Relaxed structures: Pd3B

The amount of C in Pd3B was varied, by putting it in place of one B atom in cells of 32 and 16 atoms. In each cell the atoms and the lattice relaxed.

C substituting for B in Pd3B (Pnma), 12.5% C, relaxed in PBEsol (VASP):
32
Lattice="-5.4323 0 -4.8252 5.4421 0 -4.8362 0 -7.5579 0" pbc="T T T"
Pd -0.175 -1.889 -8.867
Pd 0.988 -7.007 -8.104
Pd 0.988 -4.33 -8.104
B -0.607 -5.668 -7.562
C 0.618 -1.889 -6.934
Pd -2.503 -5.668 -6.504
Pd 2.927 -5.668 -6.51
Pd -0.942 -3.227 -6.41
Pd -0.942 -0.552 -6.41
Pd -3.679 -3.249 -5.668
Pd 1.728 -3.229 -5.684
Pd -3.679 -0.53 -5.668
Pd 1.728 -0.55 -5.684
Pd 0.209 -5.668 -5.583
B -2.112 -1.889 -5.118
B 3.352 -1.889 -5.12
B -3.321 -5.668 -4.532
B 2.108 -5.668 -4.531
Pd -1.731 -7.027 -3.995
Pd 3.689 -7.029 -4.005
Pd -1.731 -4.31 -3.995
Pd 3.689 -4.308 -4.005
Pd -0.221 -1.889 -4.047
Pd 0.981 -7.028 -3.259
Pd 0.981 -4.309 -3.259
Pd -2.948 -1.889 -3.152
Pd 2.513 -1.889 -3.164
B -0.607 -5.668 -2.735
B 0.613 -1.889 -2.087
Pd -0.977 -3.24 -1.563
Pd -0.977 -0.539 -1.563
Pd 0.199 -5.668 -0.763

C substituting for B in Pd3B (Pnma), 25% C, relaxed in PBEsol (VASP):
16
Lattice="-0.01 0 4.8367 5.4204 0 -0.0114 0 7.5688 0" pbc="T T T"
B 2.099 1.892 0.282
Pd 3.675 0.528 0.823
Pd 3.675 3.256 0.823
Pd 5.216 5.677 0.821
Pd 0.97 0.548 1.548
Pd 0.97 3.236 1.548
Pd 2.471 5.677 1.672
B 4.804 1.892 2.083
C 0.601 5.677 2.747
Pd 2.907 1.892 3.145
Pd 4.471 4.343 3.266
Pd 4.471 7.01 3.266
Pd 1.725 4.332 3.972
Pd 1.725 7.021 3.972
Pd 0.186 1.892 4.066
B 3.316 5.677 4.567

C substituting for B in Pd3B (Pnma), 25% C, relaxed in r2SCAN (VASP):
16
Lattice="-0.014 0 4.8712 5.466 0 -0.0159 0 7.673 0" pbc="T T T"
B 2.12 1.918 0.291
Pd 3.698 0.548 0.843
Pd 3.698 3.289 0.843
Pd 5.253 5.755 0.842
Pd 0.969 0.566 1.542
Pd 0.969 3.271 1.542
Pd 2.493 5.755 1.653
B 4.848 1.918 2.085
C 0.595 5.755 2.774
Pd 2.937 1.918 3.188
Pd 4.508 4.412 3.305
Pd 4.508 7.098 3.305
Pd 1.745 4.401 3.984
Pd 1.745 7.109 3.984
Pd 0.194 1.918 4.071
B 3.337 5.755 4.591
